Computed properties of InGa3Se4 (Cm)

The starting structure is that of GaSe (R3m), with 1/4 of the Ga replaced by In in one ordered arrangement.

PBE+D3(BJ): plane-wave DFT (VASP), gave the structure
HSE06@PBE: hybrid DFT (GPAW), at the PBE+D3(BJ) geometry
SevenNet-0+D3(BJ): machine-learned potential, relaxed for itself

Computing times, on virtual CPUs of a shared server
Method | k-points | One run
PBE+D3(BJ) (VASP) | 6×4×6 | not given
HSE06@PBE (GPAW) | 3×2×3 | 1.9 min on 2 CPUs
SevenNet-0+D3(BJ) | n/a | under 1 s on 1 CPU
One run is the wall time to compute the 8-atom cell from scratch, at fixed geometry with those k-points, plus any analysis of its bands, orbitals and charges, which differs between methods.

data_InGa3Se4
_symmetry_space_group_name_H-M 'Cm'
_symmetry_Int_Tables_number 8
_cell_length_a 16.264
_cell_length_b 3.834
_cell_length_c 6.652
_cell_angle_alpha 90
_cell_angle_beta 97.98
_cell_angle_gamma 90
loop_
_atom_site_label
_atom_site_fract_x
_atom_site_fract_y
_atom_site_fract_z
Ga1 0.4255 0 0.4774
Ga2 0.5792 0 0.5313
Ga3 0.9142 0 0.9695
Se1 0.1518 0 0.397
Se2 0.8509 0 0.2891
Se3 0.6595 0 0.8736
Se4 0.3459 0 0.7751
In1 0.075 0 0.0209

Property | Method and value
Band gap (eV) | PBE+D3(BJ) gives 0.56, HSE06@PBE gives 1.22
Formation energy (eV/atom) | PBE+D3(BJ) gives −0.521, SevenNet-0+D3(BJ) gives −0.549
Volume per atom (Å³) | PBE+D3(BJ) gives 25.68, SevenNet-0+D3(BJ) gives 26.03
Bulk modulus (GPa) | SevenNet-0+D3(BJ) gives 31
Harmonic-mean electron mass (m_e) | PBE+D3(BJ) gives 0.092
Harmonic-mean hole mass (m_e) | PBE+D3(BJ) gives 0.17

In PBE+D3(BJ) the gap is direct; the valence edge is mainly Se p.

At 0 K, SevenNet-0+D3(BJ) finds no imaginary vibration in a supercell of 32 atoms.